Relaxed structures: Ca2HgF6

In Ca2HgF6, a fraction x of the Ca atoms was replaced by Sr. Every composition used one cell of 9 atoms with 2 of these sites, and the atoms and the lattice relaxed.

Ca2HgF6 (Immm), relaxed in r2SCAN+D3(BJ)-ATM (our DFT code):
{"group": "Immm", "cell": {"a": 3.856, "b": 5.472, "c": 11.615}, "sites": [["Ca", "4i", 0, 0, 0.3325], ["F", "4h", 0, 0.2428, 0.5], ["F", "8l", 0, 0.2532, 0.1691], ["Hg", "2a", 0, 0, 0]]}

SrCaHgF6 (Imm2), relaxed in PBEsol (our DFT code):
{"group": "Imm2", "cell": {"a": 3.946, "b": 5.585, "c": 11.814}, "sites": [["Ca", "2a", 0, 0, 0.3342], ["F", "4d", 0, 0.2393, 0.1697], ["F", "4d", 0, 0.2504, 0.4944], ["F", "4d", 0, 0.2607, 0.8362], ["Hg", "2a", 0, 0, 0.9981], ["Sr", "2a", 0, 0, 0.6672]]}

SrCaHgF6 (Imm2), relaxed in r2SCAN+D3(BJ)-ATM (our DFT code):
{"group": "Imm2", "cell": {"a": 3.95, "b": 5.591, "c": 11.816}, "sites": [["Ca", "2a", 0, 0, 0.3343], ["F", "4d", 0, 0.2385, 0.1694], ["F", "4d", 0, 0.2511, 0.4943], ["F", "4d", 0, 0.2607, 0.8365], ["Hg", "2a", 0, 0, 0.9981], ["Sr", "2a", 0, 0, 0.6671]]}

SrCaHgF6 (Imm2), relaxed in LDA (SIESTA):
{"group": "Imm2", "cell": {"a": 3.894, "b": 5.507, "c": 11.641}, "sites": [["Ca", "2a", 0, 0, 0.3344], ["F", "4d", 0, 0.2382, 0.1698], ["F", "4d", 0, 0.2505, 0.494], ["F", "4d", 0, 0.2619, 0.8363], ["Hg", "2a", 0, 0, 0.9983], ["Sr", "2a", 0, 0, 0.6672]]}

Sr2HgF6 (Immm), relaxed in PBEsol (our DFT code):
{"group": "Immm", "cell": {"a": 4.027, "b": 5.684, "c": 12.06}, "sites": [["F", "4h", 0, 0.2577, 0.5], ["F", "8l", 0, 0.2462, 0.1638], ["Hg", "2a", 0, 0, 0], ["Sr", "4i", 0, 0, 0.3345]]}

Sr2HgF6 (Immm), relaxed in r2SCAN+D3(BJ)-ATM (our DFT code):
{"group": "Immm", "cell": {"a": 4.033, "b": 5.694, "c": 12.073}, "sites": [["F", "4h", 0, 0.2587, 0.5], ["F", "8l", 0, 0.2456, 0.1634], ["Hg", "2a", 0, 0, 0], ["Sr", "4i", 0, 0, 0.3346]]}
